Crystal record: ZrTa3W8 (P3m1)

ZrTa3W8 was built from TiCr2 (P63/mmc) by replacing Cr by W, then replacing Ti by Ta, then replacing 25% of the Ta by Zr in an ordered pattern.

Method
Structure relaxed by r2SCAN in a DFT program. Relaxed separately: the hybrid HSE06, PBEsol and the machine-learned potential PET-OMat-S.

Computing times, on virtual CPUs of a shared AMD EPYC server
Method | k-points | One run
r2SCAN | 7×7×4 | 1.7 min on 1 CPU
PBEsol | 7×7×4 | 59 s on 1 CPU
r2SCAN+SOC | 7×7×4 | 1.9 min on 2 CPUs
HSE06 | 7×7×4 | 73 s on 8 CPUs
PET-OMat-S | n/a | under 1 s on 1 CPU
One run is the wall time to compute the 12-atom cell from scratch, at fixed geometry with those k-points, plus any analysis of its bands, orbitals and charges, which differs between methods.

HSE06 tends to make a metal's bands too wide and its moments too large, so a GGA is often nearer to measurement. The density of states is a broadened average over interpolated bands, and can be 20% or more from the value at the Fermi level itself.

Structure
The crystal is trigonal (P3m1). Its primitive cell in extended XYZ format, in Å:
12
Lattice="5.3102 0 0 -2.6551 4.5987 0 0 0 8.658" pbc="T T T"
Zr 0 3.066 0.514
Ta 2.655 1.533 8.136
Ta 2.655 1.533 4.828
Ta 0 3.066 3.845
W 0 0 8.646
W 0 0 4.338
W 2.655 3.035 2.184
W 0 1.565 6.472
W -1.3 3.816 6.472
W 3.956 0.782 2.184
W 1.354 0.782 2.184
W 1.3 3.816 6.472

Properties
Property | r2SCAN | HSE06 | PBEsol | PET-OMat-S
Formation energy (eV/atom) | 0.037 | 0.024 | 0.048 | 0.034
Volume per atom (Å³) | 17.62 | 17.55 | 17.33 | 17.84
Bulk modulus (GPa) | n/a | n/a | n/a | 225
Density of states within 0.4 eV of E_F (states/eV per atom) | 0.64 | 0.47 | 0.73 | n/a

It has no band gap in r2SCAN, and the states at the Fermi level are mainly W d and Ta d. It has none in HSE06 either.

Stability
At 0 K, PET-OMat-S finds no imaginary vibration in a supercell of 48 atoms. In r2SCAN it is unstable against its elements.